Relaxed structures: CsRbCd2SbAs

In CsRbCd2SbAs, a fraction x of the Rb atoms was replaced by K. Every composition used one cell of 24 atoms with 4 of these sites, and the atoms and the lattice relaxed.

Cs4KRb3Cd8Sb4As4 (P1), relaxed in PBEsol:
24
Lattice="9.4451 -0.0156 -0.0056 0.0137 9.4437 0.0026 -0.0119 -4.7195 8.6013" pbc="T T T"
Cs 9.376 0.048 0.103
Cs 4.795 0.058 0.136
Cs 9.381 4.643 0.082
Cs 4.803 4.651 0.159
Rb 2.405 2.307 2.787
Rb 7.04 2.297 2.827
Rb 2.417 7.13 2.777
K 7.049 7.117 2.912
Sb 9.442 4.713 3.928
As 4.733 -0.016 4.036
As 9.431 -0.023 4.027
As 4.743 4.719 4.014
Cd 4.76 -2.365 5.61
Cd 9.382 -2.316 5.619
Cd 7.065 -0.057 5.619
Cd 2.371 -0.001 5.602
Cd 0.002 2.295 5.618
Cd 4.718 2.352 5.603
Cd 2.445 4.718 5.603
Cd 7.021 4.768 5.626
As 7.063 -2.365 7.179
Sb 2.359 -2.363 7.297
Sb 2.368 2.361 7.335
Sb 7.073 2.357 7.306

Cs4KRb3Cd8Sb4As4 (P1), relaxed in r2SCAN:
24
Lattice="9.5717 -0.0159 -0.006 0.0138 9.5696 0.0012 -0.0124 -4.7837 8.7411" pbc="T T T"
Cs 9.498 0.052 0.133
Cs 9.503 4.702 0.099
Cs 4.863 0.061 0.164
Cs 4.871 4.711 0.19
Rb 2.439 2.335 2.834
Rb 2.45 7.226 2.816
Rb 7.132 2.324 2.875
K 7.142 7.213 2.982
Sb 9.567 4.776 3.998
As 4.796 -0.018 4.115
As 9.555 -0.024 4.109
As 4.806 4.782 4.094
Cd 4.822 -2.395 5.696
Cd 9.511 -2.346 5.7
Cd 7.157 -0.058 5.705
Cd 2.405 -0.004 5.691
Cd 0.002 2.324 5.702
Cd 4.782 2.381 5.692
Cd 2.479 4.781 5.687
Cd 7.112 4.83 5.706
As 7.157 -2.398 7.251
Sb 2.392 -2.397 7.386
Sb 2.4 2.392 7.421
Sb 7.168 2.388 7.392

Cs2RbKCd4Sb2As2 (P1), relaxed in PBEsol:
24
Lattice="9.4182 -0.0261 -0.006 0.0031 9.4182 -0.0031 -0.007 -4.7119 8.6229" pbc="T T T"
Cs 4.788 0.073 0.139
Cs 9.342 0.058 0.109
Cs 9.342 4.605 0.079
Cs 4.789 4.617 0.159
Rb 7.016 7.092 2.732
Rb 2.4 2.29 2.752
K 2.396 7.1 2.939
K 7.02 2.286 3.057
Sb 0.007 4.698 3.919
As -0.003 0.001 4.027
As 4.706 -0.012 4.027
As 4.715 4.685 4.004
Cd 4.756 -2.367 5.6
Cd 9.348 -2.325 5.607
Cd 7.045 -0.083 5.614
Cd 2.363 0.018 5.615
Cd 0.034 2.287 5.637
Cd 4.67 2.337 5.62
Cd 2.432 4.67 5.616
Cd 6.998 4.76 5.614
As 7.044 -2.37 7.18
Sb 2.352 -2.363 7.279
Sb 7.051 2.341 7.28
Sb 2.359 2.348 7.4

Cs2RbKCd4Sb2As2 (P1), relaxed in r2SCAN:
24
Lattice="9.5452 -0.0266 -0.0074 0.003 9.5453 -0.0055 -0.0082 -4.7776 8.7697" pbc="T T T"
Cs 9.466 0.064 0.137
Cs 9.466 4.664 0.091
Cs 4.858 0.079 0.165
Cs 4.859 4.677 0.188
Rb 2.432 2.317 2.798
Rb 7.108 7.188 2.775
K 2.427 7.195 3.008
K 7.112 2.315 3.141
Sb 0.006 4.76 3.991
As 4.767 -0.013 4.107
As 9.54 -0.026 4.104
As 4.775 4.747 4.085
Cd 4.82 -2.399 5.688
Cd 9.474 -2.357 5.688
Cd 7.135 -0.088 5.703
Cd 2.397 0.015 5.708
Cd 0.035 2.316 5.726
Cd 4.731 2.366 5.714
Cd 2.465 4.731 5.703
Cd 7.088 4.824 5.695
As 7.139 -2.405 7.254
Sb 2.386 -2.398 7.368
Sb 7.146 2.371 7.366
Sb 2.391 2.379 7.492

Cs4K3RbCd8Sb4As4 (P1), relaxed in PBEsol:
24
Lattice="9.4015 -0.0155 -0.0075 0.0137 9.4005 -0.0047 -0.0136 -4.7045 8.6168" pbc="T T T"
Cs 4.78 0.089 0.148
Cs 9.326 0.081 0.116
Cs 9.332 4.598 0.079
Cs 4.788 4.604 0.166
Rb 2.403 7.094 2.743
K 2.393 2.295 2.921
K 7.018 7.081 2.881
K 7.006 2.284 3.01
Sb 9.399 4.659 3.891
As 4.708 0.002 4.007
As 9.388 -0.01 4.002
As 4.719 4.672 3.985
Cd 4.733 -2.358 5.583
Cd 9.343 -2.314 5.587
Cd 7.032 -0.055 5.611
Cd 2.359 0.004 5.596
Cd 0.006 2.281 5.634
Cd 4.688 2.338 5.616
Cd 2.431 4.681 5.593
Cd 6.989 4.734 5.612
As 7.03 -2.359 7.148
Sb 2.346 -2.357 7.28
Sb 7.038 2.343 7.318
Sb 2.355 2.348 7.356

Cs4K3RbCd8Sb4As4 (P1), relaxed in r2SCAN:
24
Lattice="9.5263 -0.0157 -0.0088 0.0139 9.525 -0.0079 -0.0149 -4.7697 8.7705" pbc="T T T"
Cs 9.446 0.089 0.139
Cs 9.452 4.654 0.09
Cs 4.85 0.098 0.173
Cs 4.858 4.66 0.193
Rb 2.434 7.187 2.784
K 2.425 2.322 2.999
K 7.109 7.175 2.955
K 7.096 2.311 3.094
Sb 9.521 4.718 3.964
As 4.768 0.003 4.089
As 9.509 -0.009 4.087
As 4.778 4.73 4.067
Cd 4.793 -2.389 5.673
Cd 9.47 -2.344 5.67
Cd 7.12 -0.058 5.704
Cd 2.392 -0.002 5.692
Cd 0.007 2.309 5.728
Cd 4.75 2.366 5.714
Cd 2.464 4.743 5.683
Cd 7.077 4.794 5.696
As 7.123 -2.394 7.222
Sb 2.379 -2.392 7.374
Sb 7.132 2.372 7.409
Sb 2.388 2.376 7.45

CsKCd2SbAs (P1), relaxed in PBEsol:
24
Lattice="9.3845 -0.0196 -0.0054 0.0095 9.3844 -0.0022 -0.0096 -4.6942 8.5964" pbc="T T T"
Cs 9.31 0.064 0.129
Cs 9.312 4.595 0.082
Cs 4.769 0.076 0.156
Cs 4.774 4.604 0.176
K 2.389 2.289 2.884
K 2.394 7.078 2.882
K 7.001 7.067 2.859
K 6.996 2.282 2.996
Sb 0.011 4.681 3.873
As -0.003 0 3.985
As 4.69 -0.009 3.981
As 4.703 4.672 3.963
Cd 4.727 -2.355 5.573
Cd 9.326 -2.313 5.579
Cd 7.019 -0.064 5.587
Cd 2.356 0.008 5.586
Cd 0.02 2.281 5.608
Cd 4.668 2.332 5.592
Cd 2.427 4.669 5.587
Cd 6.977 4.734 5.588
As 7.018 -2.357 7.139
Sb 2.343 -2.353 7.272
Sb 7.026 2.338 7.276
Sb 2.351 2.343 7.356

CsKCd2SbAs (P1), relaxed in r2SCAN:
24
Lattice="9.507 -0.0199 -0.0067 0.0095 9.5067 -0.0051 -0.0108 -4.758 8.7556" pbc="T T T"
Cs 9.431 4.651 0.093
Cs 4.838 0.082 0.18
Cs 9.428 0.071 0.156
Cs 4.842 4.661 0.202
K 7.09 7.159 2.934
K 2.42 2.316 2.961
K 2.425 7.17 2.951
K 7.083 2.308 3.082
Sb 0.009 4.741 3.947
As 4.76 4.731 4.048
As 4.747 -0.009 4.065
As 9.502 -0.019 4.067
Cd 4.787 -2.386 5.667
Cd 9.45 -2.343 5.667
Cd 7.106 -0.068 5.682
Cd 2.388 0.003 5.685
Cd 0.021 2.309 5.703
Cd 4.728 2.36 5.692
Cd 2.458 4.729 5.68
Cd 7.064 4.794 5.675
As 7.111 -2.391 7.217
Sb 2.376 -2.388 7.367
Sb 7.119 2.367 7.368
Sb 2.383 2.372 7.451
